Relaxed structures: Fe3Ni

One point defect at a time was put into Fe3Ni: Fe vacancy; Ni vacancy. The perfect cell has 32 atoms. Its lattice was held, and the atoms relaxed.

A neutral Fe vacancy in Fe3Ni (R-3m), 32-atom cell, spin-polarized, relaxed in r2SCAN:
{"group": "C2/m", "cell": {"a": 13.928, "b": 8.041, "c": 8.052, "beta": 125.21}, "sites": [["Fe", "2d", 0, 0.5, 0.5], ["Fe", "4e", 0.25, 0.25, 0], ["Fe", "4f", 0.25, 0.25, 0.5], ["Fe", "4i", 0.1211, 0, 0.3621], ["Fe", "4i", 0.1251, 0.5, 0.8772], ["Fe", "4i", 0.2494, 0.5, 0.249], ["Fe", "8j", 0.001, 0.2504, 0.7489], ["Fe", "8j", 0.121, 0.2393, 0.1194], ["Fe", "8j", 0.1258, 0.2489, 0.6253], ["Ni", "2b", 0, 0.5, 0], ["Ni", "2c", 0, 0, 0.5], ["Ni", "4i", 0.1233, 0, 0.8754], ["Ni", "4i", 0.1248, 0.5, 0.3741], ["Ni", "4i", 0.2472, 0.5, 0.7481]]}

A neutral Fe vacancy in Fe3Ni (R-3m), 32-atom cell, spin-polarized, relaxed in PBEsol:
{"group": "C2/m", "cell": {"a": 13.706, "b": 7.939, "c": 7.92, "beta": 125.1}, "sites": [["Fe", "2a", 0, 0, 0], ["Fe", "4e", 0.25, 0.25, 0], ["Fe", "4f", 0.25, 0.25, 0.5], ["Fe", "4i", 0.1217, 0.5, 0.3797], ["Fe", "4i", 0.1251, 0, 0.8731], ["Fe", "4i", 0.2492, 0.5, 0.2489], ["Fe", "8j", 0.0005, 0.2493, 0.7522], ["Fe", "8j", 0.1217, 0.2583, 0.6232], ["Fe", "8j", 0.1255, 0.2506, 0.1258], ["Ni", "2b", 0, 0.5, 0], ["Ni", "2c", 0, 0, 0.5], ["Ni", "4i", 0.1216, 0.5, 0.8668], ["Ni", "4i", 0.125, 0, 0.3754], ["Ni", "4i", 0.2472, 0, 0.2458]]}

A neutral Ni vacancy in Fe3Ni (R-3m), 32-atom cell, spin-polarized, relaxed in r2SCAN:
{"group": "R-3m", "cell": {"a": 8.041, "c": 19.737}, "sites": [["Fe", "9d", 0, 0.5, 0.5], ["Fe", "9e", 0, 0.5, 0], ["Fe", "18h", 0.0015, 0.5008, 0.7486], ["Fe", "18h", 0.0021, 0.5011, 0.3758], ["Fe", "18h", 0.0106, 0.5053, 0.1261], ["Ni", "3a", 0, 0, 0], ["Ni", "6c", 0, 0, 0.1255], ["Ni", "6c", 0, 0, 0.2503], ["Ni", "6c", 0, 0, 0.3769]]}

A neutral Ni vacancy in Fe3Ni (R-3m), 32-atom cell, spin-polarized, relaxed in PBEsol:
{"group": "R-3m", "cell": {"a": 7.939, "c": 19.376}, "sites": [["Fe", "9d", 0, 0.5, 0.5], ["Fe", "9e", 0, 0.5, 0], ["Fe", "18h", 0.0019, 0.501, 0.8755], ["Fe", "18h", 0.003, 0.5015, 0.2488], ["Fe", "18h", 0.0119, 0.506, 0.6261], ["Ni", "3b", 0, 0, 0.5], ["Ni", "6c", 0, 0, 0.1211], ["Ni", "6c", 0, 0, 0.249], ["Ni", "6c", 0, 0, 0.3738]]}
